Monoclinic Cu3SnSb from first principles

Cu3SnSb was derived from Ag3SnSb (P21/m) by replacing Ag by Cu.

PBEsol: plane-wave DFT (our DFT code), gave the structure
HSE06: hybrid DFT (our DFT code), relaxed for itself
PET-OMat-S: machine-learned potential, relaxed for itself
r2SCAN: meta-GGA DFT (our DFT code), relaxed for itself

Computing times, on virtual CPUs of a shared AMD EPYC server
Method | k-points | One run
PBEsol (our DFT code) | 5×7×4 | 49 s on 1 CPU
r2SCAN (our DFT code) | 5×7×4 | 42 s on 1 CPU
HSE06 (our DFT code) | 5×7×4 | 2.8 min on 6 CPUs
PET-OMat-S | n/a | under 1 s on 1 CPU
One run is the wall time to compute the 10-atom cell from scratch, at fixed geometry with those k-points, plus any analysis of its bands, orbitals and charges, which differs between methods.

HSE06 tends to make a metal's bands too wide and its moments too large, so a GGA is often nearer to measurement. The density of states is a broadened average over interpolated bands, and can be 20% or more from the value at the Fermi level itself. The k-mesh alone can make changes of about 3% in the density of states, so its trend here is hardly resolved.

{"space_group": "P21/m (No. 11)", "abc_angstrom": [5.495, 4.032, 7.614], "angles": [90, 99.27, 90], "sites": [["Cu", "2e", 0.0199, 0.75, 0.243], ["Cu", "2e", 0.1604, 0.75, 0.5855], ["Cu", "2e", 0.4315, 0.25, 0.7548], ["Sn", "2e", 0.3181, 0.25, 0.3794], ["Sb", "2e", 0.7668, 0.25, 0.053]]}

Property | PBEsol | HSE06 | PET-OMat-S | r2SCAN
Formation energy (eV/atom) | 0.056 | 0.039 | 0.051 | 0.118
Volume per atom (Å³) | 16.65 | 17.31 | 17.45 | 16.99
Bulk modulus (GPa) | 101 | n/a | 84 | 95
Density of states within 0.4 eV of E_F (states/eV per atom) | 0.37 | 0.31 | n/a | 0.35
Shear modulus (GPa) | 19 | n/a | 18 | 20
Debye temperature from elasticity (K) | 199 | n/a | 192 | 201

It has no band gap in PBEsol. It has none in HSE06 either. VdW-DF2 in the program VASP has no result, as its relaxation didn't settle in 14 steps.

At 0 K, PBEsol finds no imaginary vibration at the zone centre. In PBEsol it is unstable against its elements.